Crystal record: Ca4Pt (P2/m)

This crystal was modelled from Ba4Pt (P2/m) by replacing Ba by Ca.

Method
The geometry is from PBEsol (our DFT code, 420 eV cutoff) under symmetry constraints. Values from the hybrid HSE06 (our DFT code), the machine-learned potential PET-OMat-S and r2SCAN (our DFT code) follow a separate relaxation.

Computing times, on virtual CPUs of a shared Intel Xeon server
Method | k-points | One run
PBEsol (our DFT code) | 5×8×5 | 75 s on 1 CPU
r2SCAN (our DFT code) | 5×8×5 | 58 s on 1 CPU
HSE06 (our DFT code) | 4×7×4 | 1.7 min on 2 CPUs
HISS (our DFT code) | 4×7×4 | 2.1 min on 2 CPUs
PET-OMat-S | n/a | under 1 s on 1 CPU
One run is the wall time to compute the 5-atom cell from scratch, at fixed geometry with those k-points, plus any analysis of its bands, orbitals and charges, which differs between methods.

HSE06 tends to make a metal's bands too wide and its moments too large, so a GGA is often nearer to measurement. The density of states is a broadened average over interpolated bands, and can be 20% or more from the value at the Fermi level itself.

Structure
Monoclinic, P2/m (No. 10), with a = 6.468 Å, b = 4.147 Å, c = 6.585 Å, β = 92.7°
Ca 2m (0.255, 0, 0.677), 2n (0.238, 1/2, 0.176)
Pt 1a (0, 0, 0)

Properties
Property | Method and value
Formation energy (eV/atom) | PBEsol gives −0.404, HSE06 gives −0.445, PET-OMat-S gives −0.434, r2SCAN gives −0.465
Volume per atom (Å³) | PBEsol gives 35.29, HSE06 gives 37.57, PET-OMat-S gives 36.73, r2SCAN gives 36.92
Bulk modulus (GPa) | PBEsol gives 20, PET-OMat-S gives 20, r2SCAN gives 20
Density of states at E_F (states/eV per atom) | PBEsol gives 0.67, HSE06 gives 0.53, r2SCAN gives 0.65
Shear modulus (GPa) | PBEsol gives 8, PET-OMat-S gives 9, r2SCAN gives 7
Debye temperature from elasticity (K) | PBEsol gives 157, PET-OMat-S gives 166, r2SCAN gives 148
Highest phonon at Γ (cm⁻¹) | PBEsol gives 212, HSE06 gives 198, PET-OMat-S gives 199, r2SCAN gives 212

It has no band gap in PBEsol. It has none in HSE06 or HISS either. GAM in the program VASP disagrees on the formation energy, giving −0.241 eV/atom.

Stability
At 0 K, PBEsol finds no imaginary vibration at the zone centre.